Relaxed structures from a DFT study of Si on Zn's site in ZnO (P63mc)

They can include metastable forms, forms that only their symmetry keeps from distorting, and reference structures, such as a clean host or a free molecule. Many lattices were held, and may come from another functional.

A supercell with the defect (36 O, 1 Si and 35 Zn atoms, charge +2), relaxed in r2SCAN:
72
Lattice="9.7223 0 0 4.8612 8.4198 0 0 0 10.4402" pbc="T T T"
Zn 3.277 1.908 0.01
Zn 6.452 1.907 0.01
Si 9.726 1.874 0.009
Zn 8.061 4.693 0.01
Zn 11.392 4.693 0.01
Zn 6.473 7.443 0.01
Zn 12.979 7.442 0.01
Zn 9.726 7.488 0.024
O 9.72 1.869 1.676
O 3.231 1.872 1.963
O 6.486 1.871 1.963
O 4.858 4.676 1.966
O 8.101 4.668 1.964
O 11.338 4.668 1.964
O 6.473 7.488 1.963
O 9.719 7.482 1.99
O 12.966 7.487 1.964
Zn 1.659 0.909 2.608
Zn 4.858 0.933 2.624
Zn 8.057 0.909 2.608
Zn 3.246 3.744 2.627
Zn 6.469 3.744 2.627
Zn 9.719 3.788 2.609
Zn 4.857 6.536 2.627
Zn 8.098 6.546 2.624
Zn 11.339 6.546 2.624
O 1.612 0.944 4.56
O 4.864 0.944 4.597
O 8.116 0.944 4.56
O 3.236 3.74 4.598
O 6.492 3.74 4.597
O 9.725 3.731 4.56
O 8.099 6.547 4.597
O 11.351 6.547 4.597
O 4.864 6.559 4.597
Zn 3.243 1.872 5.223
Zn 6.487 1.872 5.223
Zn 9.726 1.873 5.205
Zn 4.865 4.68 5.205
Zn 8.107 4.68 5.223
Zn 11.345 4.68 5.223
Zn 6.486 7.488 5.223
Zn 9.726 7.487 5.211
Zn 12.966 7.488 5.223
O 3.224 1.86 7.225
O 6.493 1.859 7.225
O 9.72 1.87 7.193
O 4.859 4.676 7.188
O 8.115 4.669 7.225
O 11.325 4.669 7.225
O 6.481 7.5 7.225
O 9.72 7.483 7.194
O 12.959 7.5 7.225
Zn 1.607 0.939 7.777
Zn 4.858 0.923 7.81
Zn 8.109 0.939 7.778
Zn 3.246 3.745 7.802
Zn 6.47 3.745 7.803
Zn 9.719 3.728 7.778
Zn 4.858 6.537 7.802
Zn 8.108 6.552 7.811
Zn 11.33 6.552 7.811
O 4.864 0.937 9.809
O 3.236 3.74 9.79
O 6.492 3.74 9.79
O 4.864 6.56 9.79
O 8.105 6.552 9.809
O 11.345 6.552 9.809
O 1.369 1.085 9.908
O 8.359 1.085 9.908
O 9.725 3.451 9.908
Zn 4.865 4.681 10.429

A supercell with the defect (96 O, 1 Si and 95 Zn atoms, charge +2), relaxed in r2SCAN:
192
Lattice="12.9631 0 0 6.4815 11.2264 0 0 0 15.6603" pbc="T T T"
Zn 3.271 1.905 0.014
Zn 9.693 1.906 0.014
Si 12.963 1.871 0.01
Zn 11.3 4.687 0.014
Zn 14.628 4.687 0.014
Zn 12.964 7.494 0.005
Zn 8.088 10.249 0.014
Zn 17.84 10.249 0.014
Zn 11.351 10.287 0.005
Zn 14.577 10.287 0.005
O 12.963 1.871 1.676
O 3.223 1.874 1.967
O 6.481 1.869 1.96
O 9.739 1.874 1.967
O 4.857 4.675 1.963
O 8.104 4.676 1.963
O 11.348 4.661 1.967
O 14.576 4.661 1.967
O 6.481 7.487 1.962
O 9.723 7.485 1.96
O 12.962 7.48 1.977
O 16.202 7.485 1.96
O 8.09 10.303 1.967
O 11.338 10.292 1.977
O 14.587 10.293 1.977
O 17.835 10.304 1.967
Zn 1.658 0.912 2.625
Zn 4.868 0.935 2.613
Zn 8.093 0.935 2.613
Zn 11.303 0.913 2.625
Zn 6.48 3.742 2.605
Zn 3.254 3.75 2.628
Zn 9.706 3.75 2.628
Zn 12.962 3.786 2.625
Zn 4.861 6.547 2.605
Zn 8.1 6.548 2.605
Zn 11.337 6.556 2.613
Zn 14.586 6.555 2.613
Zn 6.48 9.337 2.628
Zn 9.726 9.347 2.613
Zn 16.199 9.348 2.613
Zn 12.962 9.355 2.616
O 1.6 0.949 4.565
O 4.854 0.939 4.584
O 8.111 0.939 4.584
O 11.365 0.949 4.565
O 3.236 3.74 4.59
O 6.482 3.742 4.58
O 9.728 3.74 4.59
O 12.964 3.718 4.566
O 11.344 6.542 4.584
O 14.583 6.542 4.584
O 4.861 6.55 4.58
O 8.103 6.55 4.58
O 6.482 9.362 4.59
O 9.716 9.361 4.584
O 12.964 9.356 4.589
O 16.211 9.361 4.584
Zn 3.241 1.872 5.231
Zn 6.483 1.872 5.22
Zn 9.725 1.872 5.23
Zn 4.865 4.68 5.221
Zn 8.1 4.68 5.221
Zn 11.344 4.678 5.231
Zn 14.584 4.678 5.231
Zn 6.482 7.483 5.221
Zn 9.723 7.485 5.22
Zn 12.964 7.485 5.222
Zn 16.205 7.485 5.22
Zn 8.102 10.293 5.231
Zn 11.343 10.292 5.222
Zn 14.585 10.292 5.222
Zn 17.826 10.293 5.231
Zn 12.964 1.872 5.271
O 3.234 1.869 7.204
O 6.481 1.868 7.198
O 9.728 1.869 7.204
O 12.963 1.871 7.233
O 4.857 4.675 7.2
O 8.105 4.675 7.2
O 11.346 4.673 7.204
O 14.579 4.673 7.204
O 6.481 7.488 7.2
O 9.724 7.485 7.198
O 12.963 7.481 7.2
O 16.201 7.485 7.198
O 8.1 10.297 7.204
O 11.339 10.292 7.2
O 14.586 10.292 7.2
O 17.826 10.297 7.204
Zn 4.862 0.935 7.829
Zn 8.1 0.935 7.829
Zn 3.24 3.742 7.835
Zn 6.481 3.74 7.822
Zn 9.722 3.742 7.835
Zn 4.859 6.549 7.822
Zn 8.102 6.549 7.822
Zn 11.341 6.549 7.83
Zn 14.583 6.549 7.83
Zn 6.481 9.355 7.835
Zn 9.722 9.354 7.83
Zn 12.963 9.355 7.82
Zn 16.203 9.354 7.83
Zn 1.627 0.931 7.851
Zn 11.335 0.931 7.851
Zn 12.963 3.75 7.851
O 1.626 0.933 9.839
O 4.86 0.938 9.817
O 8.105 0.938 9.817
O 11.339 0.933 9.838
O 3.237 3.74 9.825
O 6.482 3.74 9.806
O 9.728 3.74 9.826
O 12.964 3.748 9.838
O 11.343 6.546 9.817
O 14.585 6.546 9.817
O 4.86 6.55 9.806
O 8.105 6.55 9.806
O 6.482 9.36 9.825
O 9.72 9.357 9.817
O 12.964 9.356 9.805
O 16.208 9.357 9.817
Zn 3.251 1.873 10.443
Zn 6.483 1.872 10.431
Zn 9.715 1.873 10.443
Zn 12.964 1.872 10.409
Zn 4.868 4.681 10.421
Zn 8.098 4.681 10.421
Zn 11.338 4.686 10.443
Zn 14.59 4.686 10.443
Zn 6.483 7.478 10.422
Zn 9.722 7.484 10.431
Zn 12.964 7.489 10.427
Zn 16.206 7.484 10.431
Zn 8.106 10.283 10.443
Zn 11.347 10.29 10.427
Zn 14.581 10.29 10.427
Zn 17.822 10.282 10.443
O 6.481 1.869 12.422
O 12.962 1.87 12.423
O 4.863 4.678 12.41
O 8.099 4.678 12.41
O 6.481 7.481 12.41
O 9.723 7.485 12.422
O 12.962 7.485 12.416
O 16.202 7.485 12.422
O 11.343 10.29 12.416
O 14.582 10.29 12.416
O 3.229 1.865 12.455
O 9.733 1.865 12.455
O 11.352 4.67 12.455
O 14.573 4.67 12.455
O 8.101 10.303 12.455
O 17.825 10.303 12.455
Zn 1.613 0.939 12.985
Zn 4.87 0.926 13.035
Zn 8.092 0.927 13.035
Zn 11.349 0.939 12.986
Zn 6.481 3.743 13.032
Zn 12.963 3.734 12.986
Zn 3.257 3.751 13.028
Zn 9.705 3.751 13.029
Zn 4.862 6.547 13.032
Zn 8.1 6.547 13.032
Zn 11.345 6.56 13.035
Zn 14.58 6.56 13.035
Zn 6.481 9.335 13.029
Zn 9.734 9.351 13.034
Zn 12.963 9.355 13.034
Zn 16.191 9.351 13.035
O 4.827 0.934 15.027
O 8.137 0.935 15.027
O 3.231 3.736 15.016
O 6.482 3.733 15.017
O 9.733 3.737 15.017
O 11.362 6.52 15.027
O 14.565 6.52 15.027
O 4.854 6.553 15.017
O 8.11 6.554 15.017
O 6.482 9.367 15.017
O 9.707 9.386 15.026
O 12.964 9.356 15.022
O 16.221 9.386 15.026
O 1.362 1.085 15.13
O 11.601 1.085 15.13
O 12.964 3.444 15.129
Zn 6.482 1.863 15.643
Zn 4.873 4.684 15.646
Zn 8.091 4.685 15.646
Zn 6.482 7.472 15.646
Zn 9.73 7.489 15.643
Zn 16.197 7.489 15.643

A supercell with the defect (36 O, 1 Si and 35 Zn atoms, charge +2), relaxed in HSE06 with r2SCAN's correction to the forces for the k-mesh:
72
Lattice="9.7644 0 0 4.8822 8.4562 0 0 0 10.4873" pbc="T T T"
Zn 3.294 1.922 0.013
Zn 6.478 1.921 0.012
Si 9.768 1.882 0.011
Zn 8.088 4.71 0.013
Zn 11.447 4.711 0.013
Zn 6.495 7.469 0.012
Zn 9.767 7.519 0.022
Zn 13.039 7.469 0.012
O 9.762 1.877 1.676
O 3.247 1.881 1.973
O 6.513 1.881 1.972
O 4.88 4.697 1.976
O 8.135 4.69 1.972
O 11.39 4.69 1.973
O 6.502 7.519 1.972
O 9.763 7.515 1.998
O 13.023 7.518 1.972
Zn 1.672 0.91 2.614
Zn 4.88 0.936 2.636
Zn 8.086 0.909 2.614
Zn 3.261 3.762 2.641
Zn 6.498 3.762 2.64
Zn 9.762 3.811 2.614
Zn 4.88 6.564 2.64
Zn 8.136 6.576 2.636
Zn 11.387 6.576 2.636
O 1.618 0.947 4.574
O 4.884 0.947 4.619
O 8.15 0.947 4.574
O 9.766 3.747 4.574
O 3.25 3.756 4.62
O 6.518 3.756 4.62
O 4.884 6.586 4.62
O 8.134 6.576 4.618
O 11.399 6.575 4.619
Zn 3.256 1.88 5.245
Zn 6.514 1.88 5.245
Zn 9.767 1.881 5.219
Zn 4.885 4.7 5.232
Zn 8.142 4.7 5.245
Zn 11.393 4.699 5.245
Zn 6.513 7.521 5.245
Zn 9.767 7.519 5.238
Zn 13.022 7.52 5.245
O 9.763 1.878 7.218
O 4.88 4.697 7.225
O 9.762 7.515 7.232
O 3.237 1.867 7.258
O 6.524 1.866 7.258
O 8.153 4.689 7.258
O 11.372 4.689 7.258
O 6.51 7.535 7.258
O 13.015 7.535 7.258
Zn 1.61 0.946 7.811
Zn 4.879 0.929 7.846
Zn 8.149 0.946 7.811
Zn 9.762 3.74 7.811
Zn 3.259 3.761 7.837
Zn 6.5 3.76 7.836
Zn 4.88 6.567 7.836
Zn 8.142 6.58 7.846
Zn 11.381 6.579 7.846
O 3.251 3.757 9.835
O 6.518 3.756 9.835
O 4.884 6.586 9.835
O 4.885 0.943 9.856
O 8.137 6.578 9.856
O 11.395 6.578 9.857
O 1.367 1.093 9.957
O 8.403 1.094 9.957
O 9.767 3.457 9.958
Zn 4.885 4.701 10.478

A supercell with the defect (36 O, 1 Si and 35 Zn atoms, charge +2), relaxed in PBEsol with r2SCAN's correction to the forces for the k-mesh:
72
Lattice="9.708 0 0 4.854 8.4074 0 0 0 10.449" pbc="T T T"
Zn 3.277 1.907 0.013
Zn 6.442 1.907 0.011
Si 9.712 1.872 0.01
Zn 8.047 4.688 0.012
Zn 11.379 4.688 0.013
Zn 6.464 7.429 0.011
Zn 12.961 7.429 0.011
Zn 9.713 7.477 0.026
O 9.704 1.866 1.687
O 3.226 1.869 1.964
O 6.476 1.87 1.964
O 4.851 4.668 1.966
O 8.087 4.662 1.964
O 11.322 4.661 1.964
O 6.463 7.475 1.963
O 9.705 7.471 1.991
O 12.947 7.475 1.963
Zn 1.656 0.906 2.611
Zn 4.85 0.932 2.628
Zn 8.042 0.905 2.613
Zn 3.241 3.739 2.631
Zn 6.459 3.739 2.631
Zn 9.703 3.782 2.612
Zn 4.851 6.526 2.631
Zn 8.086 6.536 2.627
Zn 11.323 6.536 2.628
O 1.609 0.943 4.561
O 4.857 0.944 4.599
O 8.104 0.943 4.561
O 3.231 3.735 4.6
O 6.482 3.735 4.6
O 9.711 3.726 4.561
O 4.857 6.55 4.6
O 8.087 6.538 4.599
O 11.335 6.538 4.599
Zn 3.237 1.869 5.229
Zn 6.478 1.87 5.23
Zn 9.711 1.871 5.213
Zn 4.858 4.674 5.21
Zn 8.097 4.673 5.23
Zn 11.327 4.673 5.23
Zn 6.477 7.479 5.229
Zn 9.712 7.477 5.216
Zn 12.948 7.478 5.23
O 3.219 1.856 7.228
O 6.483 1.855 7.229
O 9.705 1.866 7.2
O 4.851 4.668 7.191
O 8.103 4.662 7.228
O 11.307 4.662 7.228
O 6.471 7.488 7.228
O 9.705 7.471 7.197
O 12.939 7.488 7.228
Zn 1.604 0.936 7.794
Zn 4.85 0.921 7.817
Zn 8.097 0.937 7.794
Zn 3.24 3.738 7.808
Zn 6.46 3.738 7.809
Zn 9.704 3.722 7.794
Zn 4.85 6.526 7.808
Zn 8.095 6.541 7.817
Zn 11.313 6.541 7.817
O 4.858 0.935 9.814
O 3.233 3.735 9.794
O 6.483 3.736 9.794
O 4.858 6.55 9.794
O 8.095 6.543 9.813
O 11.328 6.543 9.814
O 1.378 1.078 9.912
O 8.337 1.078 9.912
O 9.711 3.458 9.913
Zn 4.858 4.674 10.44
